Crystal record: MnPt2 (Pnma)

MnPt2 was built from MnPd2 (Pnma) by replacing Pd by Pt.

The geometry is from PBEsol (VASP, 500 eV cutoff) under symmetry constraints. Single-point runs followed with r2SCAN (Quantum ESPRESSO). Values from the machine-learned potential MACE-MPA-0 follow a separate relaxation.

Computing times, on virtual CPUs of a shared Intel Xeon server
Method | k-points | One run
PBEsol (VASP) | 6×8×4 | not given
TM (VASP) | 6×8×4 | not given
r2SCAN (Quantum ESPRESSO) | 6×8×4 | 19 min on 16 CPUs
MACE-MPA-0 | n/a | under 1 s on 1 CPU
PBEsol+DMFT (w2dynamics) | 10×6×4 | not given
One run is the wall time to compute the 12-atom cell from scratch, at fixed geometry with those k-points, plus any analysis of its bands, orbitals and charges, which differs between methods. DMFT's k-points and times are for primitive cells, which can have fewer atoms, and one run covers its bands and all the iterations of its loop.

The formation energy's elemental references include antiferromagnetic fcc Mn. The density of states is a broadened average over interpolated bands, and can be 20% or more from the value at the Fermi level itself. Bulk MnPt2 was computed with one antiparallel order, which can lower its symmetry. At its relaxed geometry under PBEsol, the parallel order ends about 205 meV per magnetic atom higher, and no other order was tried.

data_MnPt2
_symmetry_space_group_name_H-M 'Pnma'
_symmetry_Int_Tables_number 62
_cell_length_a 5.454
_cell_length_b 3.868
_cell_length_c 8.137
_cell_angle_alpha 90
_cell_angle_beta 90
_cell_angle_gamma 90
loop_
_atom_site_label
_atom_site_fract_x
_atom_site_fract_y
_atom_site_fract_z
Mn1 0.1285 0.25 0.915
Pt1 0.1143 0.25 0.2414
Pt2 0.1287 0.25 0.5809

At 0 K, MACE-MPA-0 finds no imaginary vibration in a supercell of 48 atoms.

Method | Formation energy (eV/atom) | Volume per atom (Å³) | Bulk modulus (GPa) | Density of states within 0.4 eV of E_F (states/eV per atom)
PBEsol | −0.338 | 14.30 | n/a | 0.70
MACE-MPA-0 | −0.376 | 15.22 | 199 | n/a
r2SCAN | n/a | n/a | n/a | 0.50

It has no band gap in PBEsol, and the states at the Fermi level are mainly Pt d and Mn d. Dynamical mean-field theory (PBEsol+DMFT in w2dynamics; U = 6 eV and J = 0.76 eV on Mn d) describes the paramagnet at 600 K. Such results depend on U and J. The paramagnet is a bad metal, in which d electrons of Mn scatter too strongly to form quasiparticles, so it has no mass enhancement. It has unscreened d moments of up to 3.8 μB.